NbTaWMo (Pmmm)

This crystal was derived from TiTaWMo (Pmmm) by replacing Ti by Nb.

Structure relaxed by r2SCAN in our DFT code. Relaxed separately: the hybrid HSE06 (our DFT code).

Computing times, on virtual CPUs of a shared Intel Xeon server
Method | k-points | One run
r2SCAN (our DFT code) | 11×8×8 | 70 s on 1 CPU
rSCAN (VASP) | 11×8×8 | not given
HSE06 (our DFT code) | 9×7×7 | 69 s on 2 CPUs
HSEsol (our DFT code) | 9×7×7 | 75 s on 2 CPUs
One run is the wall time to compute the 4-atom cell from scratch, at fixed geometry with those k-points, plus any analysis of its bands, orbitals and charges, which differs between methods.

The plasma energy is the unscreened one, from the bands' slopes on the Fermi surface, which was sampled on a fine grid of its own, and not on the k-mesh. It is not the plasmon's energy, which is shifted by transitions between bands. Among metals that have been measured, Drude fits to optical data mostly come within 10% of such values for simple and noble metals. They are up to about 40% lower for transition metals and their compounds, and lower still for strongly correlated ones. The mean over directions is a root mean square. Spin-orbit coupling can matter with Ta and W: in tests on metals with 5d elements, it lowered the plasma energy by 5% typically and 17% at most. The resistivity is only the part that phonons cause in a perfect, ordered crystal, by the Boltzmann equation with harmonic phonons and no thermal expansion. In tests, half of 74 compounds measured 1.1 to 2 times r2SCAN's value, or 1.2 to 2.1 times PBEsol's, in part from their defects. A quarter measured more, carbides often several times as much, and a few about a third less than was computed. Spin-orbit coupling is left out, and can matter with Ta or W: in tests with Ta, W, Re, Ir and Pt, leaving it out put the resistivity 4 to 36% low. The mean over directions is the inverse of the mean conductivity, and is near a polycrystal's value. HSE06 tends to make a metal's bands too wide and its moments too large, so a GGA is often nearer to measurement.

{"space_group": "Pmmm (No. 47)", "abc_angstrom": [3.221, 4.554, 4.561], "angles": [90, 90, 90], "sites": [["Nb", "1a", 0, 0, 0], ["Mo", "1d", 0.5, 0, 0.5], ["Ta", "1g", 0, 0.5, 0.5], ["W", "1f", 0.5, 0.5, 0]]}

At 0 K, r2SCAN finds no imaginary vibration in a supercell of 144 atoms.

Property | Method and value
Formation energy (eV/atom) | r2SCAN gives −0.114, HSE06 gives −0.119
Volume per atom (Å³) | r2SCAN gives 16.73, HSE06 gives 16.58
Resistivity from phonons at 300 K (mean over directions), in μΩ cm | r2SCAN gives 4.9
Drude plasma energy (mean over directions), in eV | r2SCAN gives 7.95

It has no band gap in r2SCAN. It has none in HSE06 or HSEsol either.

A sample of this composition has been made, with a cell that fits Im-3m (Senkov et al., 2011).